Trigonal YSc2Pd4Zn from first principles

The starting structure is a calculated one from the Alexandria database (agm004792573).

r2SCAN: meta-GGA DFT (our DFT code), gave the structure
HSE06: hybrid DFT (our DFT code), at the r2SCAN geometry
PBEsol: plane-wave DFT (our DFT code), relaxed for itself
PET-OMAD-S: machine-learned potential, relaxed for itself

Computing times, on virtual CPUs of a shared AMD EPYC server
Method | k-points | One run
r2SCAN (our DFT code) | 10×10×10 | 1.9 min on 1 CPU
r2SCAN (VASP) | 10×10×10 | not given
PBEsol (our DFT code) | 10×10×10 | 61 s on 1 CPU
r2SCAN+SOC (our DFT code) | 10×10×10 | 79 s on 4 CPUs
HSE06 (our DFT code) | 10×10×10 | 58 s on 16 CPUs
HISS (our DFT code) | 10×10×10 | 51 s on 16 CPUs
PET-OMAD-S | n/a | under 1 s on 1 CPU
One run is the wall time to compute the 8-atom cell from scratch, at fixed geometry with those k-points, plus any analysis of its bands, orbitals and charges, which differs between methods.

HSE06 tends to make a metal's bands too wide and its moments too large, so a GGA is often nearer to measurement. The density of states is a broadened average over interpolated bands, and can be 20% or more from the value at the Fermi level itself.

data_YSc2Pd4Zn
_symmetry_space_group_name_H-M 'R-3m'
_symmetry_Int_Tables_number 166
_cell_length_a 4.596
_cell_length_b 4.596
_cell_length_c 23.616
_cell_angle_alpha 90
_cell_angle_beta 90
_cell_angle_gamma 120
loop_
_atom_site_label
_atom_site_fract_x
_atom_site_fract_y
_atom_site_fract_z
Sc1 0 0 0.2396
Zn1 0 0 0.5
Y1 0 0 0
Pd1 0 0 0.1254
Pd2 0 0 0.3907

At 0 K, PBEsol finds no imaginary vibration at the zone centre, though PET-OMAD-S finds it unstable, with imaginary vibration in a supercell of 64 atoms (down to 29i cm⁻¹).

Property | r2SCAN | HSE06 | PBEsol | PET-OMAD-S
Formation energy (eV/atom) | −0.822 | n/a | −0.787 | −0.807
Volume per atom (Å³) | 18.00 | n/a | 17.47 | 17.47
Bulk modulus (GPa) | n/a | n/a | 102 | 96
Density of states at E_F (states/eV per atom) | 0.65 | 0.56 | 0.67 | n/a
Shear modulus (GPa) | n/a | n/a | 23 | 25
Debye temperature from elasticity (K) | n/a | n/a | 220 | 230
Highest phonon at Γ (cm⁻¹) | n/a | n/a | 223 | 227

It has no band gap in r2SCAN. It has none in HSE06 or HISS either.